Crystal record: Hf3ZrNi7Ge6 (R-3m)

Hf3ZrNi7Ge6 was modelled from Hf4Co7Ge6 (Im-3m) by replacing Co by Ni, then replacing 25% of the Hf by Zr in an ordered pattern.

The geometry is from PBE (Quantum ESPRESSO, 45 Ry cutoff) under symmetry constraints. Values from the machine-learned potential SevenNet-l3i5 follow a separate relaxation.

Computing times, on virtual CPUs of a shared server
Method | k-points | One run
PBE (Quantum ESPRESSO) | 5×5×5 | 5.5 min on 8 CPUs
r2SCAN (VASP) | 5×5×5 | not given
SevenNet-l3i5 | n/a | under 1 s on 1 CPU
One run is the wall time to compute the 17-atom cell from scratch, at fixed geometry with those k-points, plus any analysis of its bands, orbitals and charges, which differs between methods.

The density of states is a broadened average over interpolated bands, and can be 20% or more from the value at the Fermi level itself. The properties listed below are for a state with no moment on Ni. The k-mesh alone can make changes of about 3% in the density of states, so its trend here is hardly resolved.

The crystal is trigonal, R-3m (No. 166, hexagonal axes), with a = 11.259 Å, c = 6.797 Å. Its sites are Ni 18g (0, 0.2542, 1/2), 3a (0, 0, 0); Ge 18h (0.1046, 0.2092, 0.212); Zr 3b (0, 0, 1/2); Hf 9d (0, 1/2, 1/2).

At 0 K, SevenNet-l3i5 finds no imaginary vibration at the zone centre.

Property | Method and value
Formation energy (eV/atom) | PBE gives −0.584, SevenNet-l3i5 gives −0.662
Volume per atom (Å³) | PBE gives 14.63, SevenNet-l3i5 gives 14.19
Bulk modulus (GPa) | SevenNet-l3i5 gives 166
Density of states within 0.4 eV of E_F (states/eV per atom) | PBE gives 0.74

It has no band gap in PBE.